Relaxed structures: K2NaYI6

In K2NaYI6, every Na atom was replaced by Li, Rb or Ag. Each began in the structure of K2NaYI6, and the atoms and the lattice relaxed within its symmetry.

K2NaYI6 (R3), relaxed in r2SCAN+SOC:
{"group": "R3", "cell": {"a": 8.446, "c": 21.269}, "sites": [["I", "9b", 0.0189, 0.6109, 0.0461], ["I", "9b", 0.0744, 0.3408, 0.8815], ["K", "3a", 0, 0, 0.0002], ["K", "3a", 0, 0, 0.5068], ["Na", "3a", 0, 0, 0.7904], ["Y", "3a", 0, 0, 0.2945]]}

K2LiYI6 (R3), relaxed in PBEsol:
{"group": "R3", "cell": {"a": 8.187, "c": 20.212}, "sites": [["I", "9b", 0.0027, 0.4191, 0.5432], ["I", "9b", 0.0032, 0.587, 0.046], ["K", "3a", 0, 0, 0.0092], ["K", "3a", 0, 0, 0.5148], ["Li", "3a", 0, 0, 0.7902], ["Y", "3a", 0, 0, 0.2929]]}

K2AgYI6 (R3), unstable to distortion according to a learned potential, relaxed in PBEsol:
{"group": "R3", "cell": {"a": 8.217, "c": 20.247}, "sites": [["Ag", "3a", 0, 0, 0.7894], ["I", "9b", 0.002, 0.4162, 0.5437], ["I", "9b", 0.0059, 0.5923, 0.0467], ["K", "3a", 0, 0, 0.0069], ["K", "3a", 0, 0, 0.5145], ["Y", "3a", 0, 0, 0.2929]]}

K2AgYI6 (R3), unstable to distortion according to a learned potential, relaxed in r2SCAN+SOC:
{"group": "R3", "cell": {"a": 8.345, "c": 20.716}, "sites": [["Ag", "3a", 0, 0, 0.2106], ["I", "9b", 0.0004, 0.4126, 0.4549], ["I", "9b", 0.0789, 0.7375, 0.2869], ["K", "3a", 0, 0, 0.4878], ["K", "3a", 0, 0, 0.9949], ["Y", "3a", 0, 0, 0.7066]]}
